Crystal record: Pt6AlSn (Fm-3m)

Pt6AlSn was modelled from Pt3Sn (Pm-3m) by making a 1 + 1 superlattice of Sn and Pb (111) planes, then replacing Pb by Al.

We optimised the atoms and lattice with plane-wave r2SCAN in VASP, keeping the symmetry. We then ran the hybrid HSE06 (VASP) on the result. For comparison we relaxed it with PBEsol (VASP).

Computing times, on virtual CPUs of a shared AMD EPYC server
Method | k-points | One run
r2SCAN (VASP) | 7×7×7 | 4 min on 1 CPU
PBEsol (VASP) | 7×7×7 | 78 s on 1 CPU
SCAN (VASP) | 7×7×7 | 12 min on 1 CPU
MS0 (VASP) | 7×7×7 | 2 min on 2 CPUs
HSE06 (VASP) | 6×6×6 | 13 min on 16 CPUs
HSE12 (VASP) | 6×6×6 | 17 min on 16 CPUs
RPA@r2SCAN (VASP) | n/a | 2.2 h on 16 CPUs
One run is the wall time to compute the 8-atom cell from scratch, at fixed geometry with those k-points, plus any analysis of its bands, orbitals and charges, which differs between methods. HSE06 (VASP) takes its exact exchange from every second k-point along each axis. HSE12 (VASP) takes its exact exchange from every second k-point along each axis. The RPA's time for a cell covers about twenty starts of its program, on the primitive cell and several k-meshes, which count as one run.

HSE06 tends to make a metal's bands too wide and its moments too large, so a GGA is often nearer to measurement. The density of states is a broadened average over interpolated bands, and can be 20% or more from the value at the Fermi level itself.

The crystal is cubic (Fm-3m). Its primitive cell in JSON:
{"lattice_angstrom": [[5.6038, 0.0, 0.0], [-2.8019, 4.853, 0.0], [2.8019, -1.6177, 4.5755]], "species": ["Al", "Sn", "Pt", "Pt", "Pt", "Pt", "Pt", "Pt"], "fractional": [[0.0, 0.0, 0.0], [0.5, 0.5, 0.5], [0.5, 0.5, 0.0], [0.0, 0.0, 0.5], [0.5, 0.0, 0.0], [0.0, 0.5, 0.5], [0.0, 0.5, 0.0], [0.5, 0.0, 0.5]]}

At 0 K, PBEsol finds no imaginary vibration at the zone centre. The RPA's numerical error is about 5 meV per atom in a crystal with a clear gap and 15 in one without, or at times three times that, so it doesn't resolve smaller differences. In RPA@r2SCAN (VASP), at the r2SCAN geometry, this crystal's formation energy from the elements is −0.582 eV/atom.

Property | Method and value
Formation energy (eV/atom) | r2SCAN gives −0.544, PBEsol gives −0.544
Volume per atom (Å³) | r2SCAN gives 15.55, PBEsol gives 15.31
Bulk modulus (GPa) | r2SCAN gives 237, PBEsol gives 244
Density of states at E_F (states/eV per atom) | r2SCAN gives 0.51, HSE06 gives 0.39, PBEsol gives 0.51
Shear modulus (GPa) | r2SCAN gives 86, PBEsol gives 90

It has no band gap in r2SCAN, and the states at the Fermi level are mainly Pt d. It has none in HSE06 or HSE12 either.